Orthorhombic K3NbO2S2 from first principles

The starting structure is a calculated one, made by putting other elements into a structure from the Materials Project or the Crystallography Open Database and relaxing it with the learned potential PET-OMat.

How was it computed?
HSE06: hybrid DFT (our DFT code), gave the structure
r2SCAN: meta-GGA DFT (our DFT code), relaxed for itself
MACE-MPA-0: machine-learned potential, relaxed for itself

Computing times, on virtual CPUs of a shared AMD EPYC server
Method | k-points | One run
HSE06 (our DFT code) | 5×5×5 | 1.8 min on 2 CPUs
r2SCAN (our DFT code) | 5×5×5 | 52 s on 1 CPU
MS-PBEl (VASP) | 5×5×5 | not given
HISS (our DFT code) | 3×3×3 | 57 s on 1 CPU
MACE-MPA-0 | n/a | under 1 s on 1 CPU
One run is the wall time to compute the 8-atom cell from scratch, at fixed geometry with those k-points, plus any analysis of its bands, orbitals and charges, which differs between methods. Semilocal runs correct the energies, forces and stresses of HISS (our DFT code) for a coarse k-mesh, and a single run's time leaves them out.

The formation energy's elemental references include the S8 molecule.

Where are the atoms?
The crystal is orthorhombic (Fmm2). Its primitive cell in extended XYZ format, in Å:
8
Lattice="0 5.1768 4.5907 4.6804 0 4.5907 4.6804 5.1768 0" pbc="T T T"
O 6.093 5.177 6.858
O 3.268 5.177 6.858
S 4.68 3.141 4.604
S 4.68 7.213 4.604
K 4.68 5.177 0.049
K 2.34 2.588 2.45
K 7.021 7.765 7.04
Nb 4.68 5.177 5.767

What is known of its stability?
At 0 K, PBEsol in our DFT code finds no imaginary vibration at the zone centre, though MACE-MPA-0 finds it unstable, with imaginary vibration at the zone centre (down to 30i cm⁻¹).

What does the calculation predict?
Property | HSE06 | r2SCAN | MACE-MPA-0
Band gap (eV) | 4.22 | 3.59 | n/a
Formation energy (eV/atom) | −1.836 | −1.955 | −1.776
Volume per atom (Å³) | 27.81 | 26.96 | 27.58
Harmonic-mean electron mass (m_e) | n/a | 1.272 | n/a
Harmonic-mean hole mass (m_e) | n/a | 1.89 | n/a
Highest TO phonon at Γ (cm⁻¹) | n/a | n/a | 800

In HSE06 the gap is indirect. r2SCAN+rVV10 in our DFT code has no result, as it relaxes the parent to another structure.